Relaxed structures: MgZn4SSe4

In MgZn4SSe4, every Zn atom was replaced by Cd, Hg or Pb. Each began in the structure of MgZn4SSe4, and the atoms and the lattice relaxed within its symmetry.

MgZn4SSe4 (R3m), relaxed in vdW-DF2 (VASP):
{"group": "R3m", "cell": {"a": 4.147, "c": 50.816}, "sites": [["Mg", "3a", 0, 0, 0.6009], ["S", "3a", 0, 0, 0.0508], ["Se", "3a", 0, 0, 0.2493], ["Se", "3a", 0, 0, 0.4484], ["Se", "3a", 0, 0, 0.6526], ["Se", "3a", 0, 0, 0.8487], ["Zn", "3a", 0, 0, 0.0033], ["Zn", "3a", 0, 0, 0.1991], ["Zn", "3a", 0, 0, 0.3982], ["Zn", "3a", 0, 0, 0.7986]]}

MgZn4SSe4 (R3m), relaxed in PBEsol0 (our DFT code):
{"group": "R3m", "cell": {"a": 3.974, "c": 48.954}, "sites": [["Mg", "3a", 0, 0, 0.6013], ["S", "3a", 0, 0, 0.0515], ["Se", "3a", 0, 0, 0.2479], ["Se", "3a", 0, 0, 0.4484], ["Se", "3a", 0, 0, 0.6536], ["Se", "3a", 0, 0, 0.8482], ["Zn", "3a", 0, 0, 0.0041], ["Zn", "3a", 0, 0, 0.1982], ["Zn", "3a", 0, 0, 0.3986], ["Zn", "3a", 0, 0, 0.7984]]}

MgZn4SSe4 (R3m), relaxed in HSE06 (our DFT code):
{"group": "R3m", "cell": {"a": 4.022, "c": 49.474}, "sites": [["Mg", "3a", 0, 0, 0.3989], ["S", "3a", 0, 0, 0.9487], ["Se", "3a", 0, 0, 0.1517], ["Se", "3a", 0, 0, 0.3467], ["Se", "3a", 0, 0, 0.5516], ["Se", "3a", 0, 0, 0.7518], ["Zn", "3a", 0, 0, 0.2015], ["Zn", "3a", 0, 0, 0.6015], ["Zn", "3a", 0, 0, 0.8016], ["Zn", "3a", 0, 0, 0.9962]]}

MgZn4SSe4 (R3m), relaxed in LDA (CP2K):
{"group": "R3m", "cell": {"a": 3.949, "c": 48.645}, "sites": [["Mg", "3a", 0, 0, 0.3986], ["S", "3a", 0, 0, 0.9483], ["Se", "3a", 0, 0, 0.152], ["Se", "3a", 0, 0, 0.3459], ["Se", "3a", 0, 0, 0.5517], ["Se", "3a", 0, 0, 0.7525], ["Zn", "3a", 0, 0, 0.2017], ["Zn", "3a", 0, 0, 0.6015], ["Zn", "3a", 0, 0, 0.8022], ["Zn", "3a", 0, 0, 0.9956]]}

MgCd4SSe4 (R3m), relaxed in vdW-DF2 (VASP):
{"group": "R3m", "cell": {"a": 4.416, "c": 54.123}, "sites": [["Cd", "3a", 0, 0, 0.2004], ["Cd", "3a", 0, 0, 0.6027], ["Cd", "3a", 0, 0, 0.7979], ["Cd", "3a", 0, 0, 0.9994], ["Mg", "3a", 0, 0, 0.3995], ["S", "3a", 0, 0, 0.9508], ["Se", "3a", 0, 0, 0.1495], ["Se", "3a", 0, 0, 0.3511], ["Se", "3a", 0, 0, 0.5518], ["Se", "3a", 0, 0, 0.7469]]}

MgCd4SSe4 (R3m), relaxed in PBEsol0 (our DFT code):
{"group": "R3m", "cell": {"a": 4.231, "c": 51.78}, "sites": [["Cd", "3a", 0, 0, 0.2006], ["Cd", "3a", 0, 0, 0.6024], ["Cd", "3a", 0, 0, 0.7988], ["Cd", "3a", 0, 0, 0.9988], ["Mg", "3a", 0, 0, 0.3994], ["S", "3a", 0, 0, 0.9502], ["Se", "3a", 0, 0, 0.15], ["Se", "3a", 0, 0, 0.35], ["Se", "3a", 0, 0, 0.5517], ["Se", "3a", 0, 0, 0.7481]]}

MgCd4SSe4 (R3m), relaxed in HSE06 (our DFT code):
{"group": "R3m", "cell": {"a": 4.281, "c": 52.422}, "sites": [["Cd", "3a", 0, 0, 0.2005], ["Cd", "3a", 0, 0, 0.6024], ["Cd", "3a", 0, 0, 0.7986], ["Cd", "3a", 0, 0, 0.999], ["Mg", "3a", 0, 0, 0.3994], ["S", "3a", 0, 0, 0.9504], ["Se", "3a", 0, 0, 0.1499], ["Se", "3a", 0, 0, 0.3502], ["Se", "3a", 0, 0, 0.5517], ["Se", "3a", 0, 0, 0.7479]]}

MgCd4SSe4 (R3m), relaxed in LDA (CP2K):
{"group": "R3m", "cell": {"a": 4.223, "c": 51.612}, "sites": [["Cd", "3a", 0, 0, 0.0012], ["Cd", "3a", 0, 0, 0.201], ["Cd", "3a", 0, 0, 0.3977], ["Cd", "3a", 0, 0, 0.7993], ["Mg", "3a", 0, 0, 0.6006], ["S", "3a", 0, 0, 0.0499], ["Se", "3a", 0, 0, 0.2517], ["Se", "3a", 0, 0, 0.4484], ["Se", "3a", 0, 0, 0.6503], ["Se", "3a", 0, 0, 0.8499]]}

MgHg4SSe4 (R3m), relaxed in vdW-DF2 (VASP):
{"group": "R3m", "cell": {"a": 4.484, "c": 54.947}, "sites": [["Hg", "3a", 0, 0, 0], ["Hg", "3a", 0, 0, 0.2001], ["Hg", "3a", 0, 0, 0.6031], ["Hg", "3a", 0, 0, 0.7969], ["Mg", "3a", 0, 0, 0.3997], ["S", "3a", 0, 0, 0.9513], ["Se", "3a", 0, 0, 0.1493], ["Se", "3a", 0, 0, 0.3519], ["Se", "3a", 0, 0, 0.552], ["Se", "3a", 0, 0, 0.7457]]}

MgHg4SSe4 (R3m), relaxed in PBEsol0 (our DFT code):
{"group": "R3m", "cell": {"a": 4.253, "c": 51.858}, "sites": [["Hg", "3a", 0, 0, 0.0009], ["Hg", "3a", 0, 0, 0.2015], ["Hg", "3a", 0, 0, 0.3974], ["Hg", "3a", 0, 0, 0.7995], ["Mg", "3a", 0, 0, 0.6003], ["S", "3a", 0, 0, 0.0496], ["Se", "3a", 0, 0, 0.2524], ["Se", "3a", 0, 0, 0.4484], ["Se", "3a", 0, 0, 0.6497], ["Se", "3a", 0, 0, 0.8502]]}

MgHg4SSe4 (R3m), relaxed in HSE06 (our DFT code):
{"group": "R3m", "cell": {"a": 4.305, "c": 52.534}, "sites": [["Hg", "3a", 0, 0, 0.2004], ["Hg", "3a", 0, 0, 0.6025], ["Hg", "3a", 0, 0, 0.7983], ["Hg", "3a", 0, 0, 0.9993], ["Mg", "3a", 0, 0, 0.3997], ["S", "3a", 0, 0, 0.9506], ["Se", "3a", 0, 0, 0.1496], ["Se", "3a", 0, 0, 0.3505], ["Se", "3a", 0, 0, 0.5516], ["Se", "3a", 0, 0, 0.7474]]}

MgHg4SSe4 (R3m), relaxed in LDA (CP2K):
{"group": "R3m", "cell": {"a": 4.253, "c": 51.733}, "sites": [["Hg", "3a", 0, 0, 0.2007], ["Hg", "3a", 0, 0, 0.6029], ["Hg", "3a", 0, 0, 0.7986], ["Hg", "3a", 0, 0, 0.9991], ["Mg", "3a", 0, 0, 0.3995], ["S", "3a", 0, 0, 0.9502], ["Se", "3a", 0, 0, 0.1499], ["Se", "3a", 0, 0, 0.3499], ["Se", "3a", 0, 0, 0.5517], ["Se", "3a", 0, 0, 0.7476]]}

MgPb4SSe4 (R3m), unstable to distortion according to a learned potential, relaxed in PBEsol (our DFT code):
{"group": "R3m", "cell": {"a": 4.227, "c": 65.66}, "sites": [["Mg", "3a", 0, 0, 0.3987], ["Pb", "3a", 0, 0, 0.0023], ["Pb", "3a", 0, 0, 0.1972], ["Pb", "3a", 0, 0, 0.6016], ["Pb", "3a", 0, 0, 0.7927], ["S", "3a", 0, 0, 0.9547], ["Se", "3a", 0, 0, 0.1487], ["Se", "3a", 0, 0, 0.3579], ["Se", "3a", 0, 0, 0.5532], ["Se", "3a", 0, 0, 0.743]]}

MgPb4SSe4 (R3m), unstable to distortion according to a learned potential, relaxed in vdW-DF2 (VASP):
{"group": "R3m", "cell": {"a": 4.427, "c": 67.266}, "sites": [["Mg", "3a", 0, 0, 0.3988], ["Pb", "3a", 0, 0, 0.0028], ["Pb", "3a", 0, 0, 0.1974], ["Pb", "3a", 0, 0, 0.6022], ["Pb", "3a", 0, 0, 0.7924], ["S", "3a", 0, 0, 0.9549], ["Se", "3a", 0, 0, 0.1482], ["Se", "3a", 0, 0, 0.3582], ["Se", "3a", 0, 0, 0.5531], ["Se", "3a", 0, 0, 0.7419]]}

MgPb4SSe4 (R3m), unstable to distortion according to a learned potential, relaxed in PBEsol0 (our DFT code):
{"group": "R3m", "cell": {"a": 4.18, "c": 67.037}, "sites": [["Mg", "3a", 0, 0, 0.6014], ["Pb", "3a", 0, 0, 0.2073], ["Pb", "3a", 0, 0, 0.3981], ["Pb", "3a", 0, 0, 0.8026], ["Pb", "3a", 0, 0, 0.9969], ["S", "3a", 0, 0, 0.0453], ["Se", "3a", 0, 0, 0.2577], ["Se", "3a", 0, 0, 0.4472], ["Se", "3a", 0, 0, 0.6418], ["Se", "3a", 0, 0, 0.8518]]}

MgPb4SSe4 (R3m), unstable to distortion according to a learned potential, relaxed in HSE06 (our DFT code):
{"group": "R3m", "cell": {"a": 4.252, "c": 67.532}, "sites": [["Mg", "3a", 0, 0, 0.6014], ["Pb", "3a", 0, 0, 0.2072], ["Pb", "3a", 0, 0, 0.3978], ["Pb", "3a", 0, 0, 0.8024], ["Pb", "3a", 0, 0, 0.9966], ["S", "3a", 0, 0, 0.0454], ["Se", "3a", 0, 0, 0.2581], ["Se", "3a", 0, 0, 0.4473], ["Se", "3a", 0, 0, 0.6418], ["Se", "3a", 0, 0, 0.852]]}

MgPb4SSe4 (R3m), unstable to distortion according to a learned potential, relaxed in LDA (CP2K):
{"group": "R3m", "cell": {"a": 4.114, "c": 65.959}, "sites": [["Mg", "3a", 0, 0, 0.3987], ["Pb", "3a", 0, 0, 0.002], ["Pb", "3a", 0, 0, 0.197], ["Pb", "3a", 0, 0, 0.6012], ["Pb", "3a", 0, 0, 0.7929], ["S", "3a", 0, 0, 0.9546], ["Se", "3a", 0, 0, 0.1489], ["Se", "3a", 0, 0, 0.3577], ["Se", "3a", 0, 0, 0.553], ["Se", "3a", 0, 0, 0.7439]]}

MgCd4SSe4 (R3m), held on the lattice of MgZn4SSe4, relaxed in vdW-DF2 (VASP):
{"group": "R3m", "cell": {"a": 4.147, "c": 50.816}, "sites": [["Cd", "3a", 0, 0, 0.2001], ["Cd", "3a", 0, 0, 0.6032], ["Cd", "3a", 0, 0, 0.797], ["Cd", "3a", 0, 0, 0.9995], ["Mg", "3a", 0, 0, 0.4001], ["S", "3a", 0, 0, 0.9506], ["Se", "3a", 0, 0, 0.1494], ["Se", "3a", 0, 0, 0.3517], ["Se", "3a", 0, 0, 0.5522], ["Se", "3a", 0, 0, 0.746]]}

MgCd4SSe4 (R3m), held on the lattice of MgZn4SSe4, relaxed in PBEsol0 (our DFT code):
{"group": "R3m", "cell": {"a": 3.974, "c": 48.953}, "sites": [["Cd", "3a", 0, 0, 0.2002], ["Cd", "3a", 0, 0, 0.603], ["Cd", "3a", 0, 0, 0.7977], ["Cd", "3a", 0, 0, 0.9989], ["Mg", "3a", 0, 0, 0.3998], ["S", "3a", 0, 0, 0.9503], ["Se", "3a", 0, 0, 0.1498], ["Se", "3a", 0, 0, 0.351], ["Se", "3a", 0, 0, 0.5523], ["Se", "3a", 0, 0, 0.7471]]}

MgCd4SSe4 (R3m), held on the lattice of MgZn4SSe4, relaxed in HSE06 (our DFT code):
{"group": "R3m", "cell": {"a": 4.022, "c": 49.474}, "sites": [["Cd", "3a", 0, 0, 0.001], ["Cd", "3a", 0, 0, 0.2024], ["Cd", "3a", 0, 0, 0.3971], ["Cd", "3a", 0, 0, 0.7998], ["Mg", "3a", 0, 0, 0.6002], ["S", "3a", 0, 0, 0.0496], ["Se", "3a", 0, 0, 0.253], ["Se", "3a", 0, 0, 0.4478], ["Se", "3a", 0, 0, 0.6489], ["Se", "3a", 0, 0, 0.8503]]}

MgCd4SSe4 (R3m), held on the lattice of MgZn4SSe4, relaxed in LDA (CP2K):
{"group": "R3m", "cell": {"a": 3.949, "c": 48.644}, "sites": [["Cd", "3a", 0, 0, 0.2003], ["Cd", "3a", 0, 0, 0.603], ["Cd", "3a", 0, 0, 0.7978], ["Cd", "3a", 0, 0, 0.9989], ["Mg", "3a", 0, 0, 0.3997], ["S", "3a", 0, 0, 0.9502], ["Se", "3a", 0, 0, 0.1499], ["Se", "3a", 0, 0, 0.3508], ["Se", "3a", 0, 0, 0.5523], ["Se", "3a", 0, 0, 0.7471]]}
